Relaxed structures: HfTaSi

The amount of Y in HfTaSi was varied, by putting it in place of one Hf atom (next to 6 Si and 4 Ta) in cells of 36, 24 and 12 atoms. In each cell the atoms and the lattice relaxed.

Y substituting for Hf (next to 6 Si and 4 Ta) in HfTaSi (Amm2), 8.33% Y, relaxed in PBE (VASP):
{"group": "Imm2", "cell": {"a": 8.965, "b": 10.591, "c": 13.446}, "sites": [["Hf", "2b", 0, 0.5, 0.653], ["Hf", "4c", 0.2493, 0.5, 0.8418], ["Hf", "4d", 0, 0.1637, 0.6533], ["Hf", "4d", 0, 0.3342, 0.1542], ["Hf", "8e", 0.2495, 0.333, 0.3422], ["Si", "2a", 0, 0, 0.4796], ["Si", "2b", 0, 0.5, 0.9793], ["Si", "4c", 0.2485, 0.5, 0.1815], ["Si", "4d", 0, 0.1732, 0.9765], ["Si", "4d", 0, 0.333, 0.4804], ["Si", "8e", 0.2435, 0.3306, 0.6812], ["Ta", "2a", 0, 0, 0.8306], ["Ta", "2b", 0, 0.5, 0.3286], ["Ta", "4c", 0.2455, 0.5, 0.5127], ["Ta", "4d", 0, 0.1683, 0.3304], ["Ta", "4d", 0, 0.3333, 0.8258], ["Ta", "8e", 0.2493, 0.3335, 0.0177], ["Y", "2a", 0, 0, 0.1511]]}

Y substituting for Hf (next to 6 Si and 4 Ta) in HfTaSi (Amm2), 12.5% Y, relaxed in PBE (VASP):
24
Lattice="4.4845 1.7685 -6.7314 4.4845 -1.7685 6.7314 -4.4845 -7.08 -0.0016" pbc="T T T"
Hf 2.242 -1.785 -5.434
Ta 4.492 -1.769 -3.611
Ta -0.043 -5.311 -3.534
Si 2.242 -3.481 -3.059
Si 2.242 -0.02 -3.096
Hf -0.007 -3.529 -1.251
Hf 4.491 -3.529 -1.251
Hf 4.487 -0.011 -1.234
Ta -2.242 -5.294 -1.098
Ta 2.242 -5.306 -1.093
Ta 2.242 -1.779 -1.06
Ta 6.727 -1.781 -1.019
Si 0.056 -5.285 0.913
Si 4.429 -5.285 0.913
Si -0.059 -1.796 0.925
Si 4.543 -1.796 0.925
Y -2.242 -7.082 1.336
Hf 2.242 -7.078 1.296
Hf 2.242 -3.532 1.282
Ta 4.477 -3.537 3.12
Ta 0.043 -7.08 3.198
Si 2.242 -5.274 3.63
Si 2.242 -1.84 3.683
Hf 4.482 -1.779 5.497

Y substituting for Hf (next to 6 Si and 4 Ta) in HfTaSi (Amm2), 25% Y, relaxed in PBE (VASP):
12
Lattice="4.5146 3.5359 0.0009 -4.5146 3.5359 0.0009 0 -1.7662 6.7878" pbc="T T T"
Si -0.016 1.766 0.896
Si 0.016 5.302 0.897
Hf 2.257 3.527 1.295
Y -2.257 3.548 1.356
Ta -0.045 0.003 3.201
Ta 0.045 3.539 3.202
Si -2.257 1.697 3.723
Si 2.257 1.842 3.713
Hf 0.003 1.769 5.521
Hf -0.003 5.304 5.522
Ta -2.257 3.549 5.661
Ta 2.257 3.523 5.752
